Relaxed structures: GaN

In GaN, a fraction x of the Ga atoms was replaced by Sc. Every composition used one cell of 12 atoms with 6 of these sites, and the atoms and the lattice relaxed.

ScGa5N6 (Cm), relaxed in r2SCAN (our DFT code):
{"group": "Cm", "cell": {"a": 5.583, "b": 9.694, "c": 5.58, "beta": 109.49}, "sites": [["Ga", "2a", 0.0021, 0.5, 0.4986], ["Ga", "4b", 0.4993, 0.3305, 0.4989], ["Ga", "4b", 0.5, 0.166, 0.0017], ["N", "2a", 0.373, 0.5, 0.6084], ["N", "2a", 0.3904, 0, 0.129], ["N", "4b", 0.3682, 0.3239, 0.1291], ["N", "4b", 0.3755, 0.1655, 0.6267], ["Sc", "2a", 0.4986, 0.5, 0.0014]]}

ScGa5N6 (Cm), relaxed in PBEsol (our DFT code):
{"group": "Cm", "cell": {"a": 5.579, "b": 9.686, "c": 5.576, "beta": 109.5}, "sites": [["Ga", "2a", 0.0019, 0.5, 0.4987], ["Ga", "4b", 0.4994, 0.3307, 0.499], ["Ga", "4b", 0.4999, 0.166, 0.0016], ["N", "2a", 0.3733, 0.5, 0.6094], ["N", "2a", 0.3892, 0, 0.1287], ["N", "4b", 0.3687, 0.3245, 0.1288], ["N", "4b", 0.3755, 0.1655, 0.6266], ["Sc", "2a", 0.4985, 0.5, 0.0013]]}

ScGaN2 (P1), relaxed in r2SCAN (our DFT code):
12
Lattice="-2.3391 -2.3584 4.6943 -4.6728 -2.3451 -2.3378 4.6756 -2.3462 -2.3424" pbc="T T T"
N -1.229 -3.566 -3.464
Ga -2.326 -4.704 -2.312
Sc 0 -2.377 -2.319
N -1.158 -5.769 -1.165
N -3.419 -3.512 -1.183
N 1.238 -3.593 -1.091
Sc -2.343 -7.031 0.003
Sc -4.668 -4.673 -0.012
Ga -0.002 -4.692 0.003
Ga -2.331 -2.359 0
N -1.177 -3.529 1.086
N -3.61 -3.53 3.522

ScGaN2 (P1), relaxed in PBEsol (our DFT code):
12
Lattice="-2.3324 -2.3518 4.6798 -4.6596 -2.3384 -2.3306 4.6623 -2.3394 -2.335" pbc="T T T"
N -1.221 -3.551 -3.456
Ga -2.322 -4.69 -2.307
Sc 0.001 -2.368 -2.314
N -1.155 -5.758 -1.161
N -3.416 -3.501 -1.179
N 1.23 -3.579 -1.092
Sc -2.336 -7.01 0.003
Sc -4.654 -4.661 -0.011
Ga 0 -4.681 0.004
Ga -2.326 -2.352 0.002
N -1.174 -3.52 1.09
N -3.592 -3.522 3.512

ScGaN2 (P1), relaxed in TM (VASP):
12
Lattice="-2.3479 -2.3657 4.7028 -4.6841 -2.3517 -2.3385 4.6906 -2.3547 -2.3485" pbc="T T T"
N -1.23 -3.575 -3.473
Ga -2.331 -4.711 -2.316
Sc 0.004 -2.39 -2.317
N -1.155 -5.783 -1.17
N -3.428 -3.518 -1.188
N -1.272 -1.18 -1.17
N 1.245 -3.608 -1.088
Sc -2.346 -7.048 -0.001
Sc -4.68 -4.686 -0.014
Ga -0.001 -4.714 0.012
Ga -2.342 -2.366 0.001
N -1.186 -3.545 1.091

Sc5GaN6 (Cm), relaxed in r2SCAN (our DFT code):
{"group": "Cm", "cell": {"a": 5.888, "b": 10.221, "c": 5.883, "beta": 109.25}, "sites": [["Ga", "2a", 0.3329, 0, 0.0005], ["N", "2a", 0.1943, 0.5, 0.1198], ["N", "2a", 0.2125, 0, 0.6409], ["N", "4b", 0.2096, 0.3323, 0.6231], ["N", "4b", 0.2118, 0.1593, 0.1215], ["Sc", "2a", 0.3333, 0.5, 0.5008], ["Sc", "4b", 0.3319, 0.3327, 0.9981], ["Sc", "4b", 0.3352, 0.1642, 0.5014]]}

Sc5GaN6 (Cm), relaxed in PBEsol (our DFT code):
{"group": "Cm", "cell": {"a": 5.857, "b": 10.168, "c": 5.852, "beta": 109.24}, "sites": [["Ga", "2a", 0.3337, 0, 0.9997], ["N", "2a", 0.4545, 0, 0.3603], ["N", "2a", 0.4712, 0.5, 0.8798], ["N", "4b", 0.4553, 0.1599, 0.8782], ["N", "4b", 0.4571, 0.3324, 0.3768], ["Sc", "2a", 0.3333, 0.5, 0.4993], ["Sc", "4b", 0.3315, 0.1644, 0.4986], ["Sc", "4b", 0.3347, 0.3327, 0.0018]]}

Sc5GaN6 (Cm), relaxed in TM (VASP):
{"group": "Cm", "cell": {"a": 5.903, "b": 10.241, "c": 5.897, "beta": 109.26}, "sites": [["Ga", "2a", 0.3324, 0, 0.9971], ["N", "2a", 0.4535, 0, 0.3583], ["N", "2a", 0.472, 0.5, 0.8802], ["N", "4b", 0.4555, 0.1594, 0.8789], ["N", "4b", 0.4573, 0.3324, 0.3774], ["Sc", "2a", 0.3325, 0.5, 0.4992], ["Sc", "4b", 0.3318, 0.1643, 0.499], ["Sc", "4b", 0.3352, 0.3328, 0.0023]]}

ScN (started in F-43m), relaxed in TM (VASP):
{"group": "Imm2", "cell": {"a": 3.45, "b": 3.453, "c": 4.888}, "sites": [["N", "2b", 0, 0.5, 0.7502], ["Sc", "2a", 0, 0, 0.9999]]}
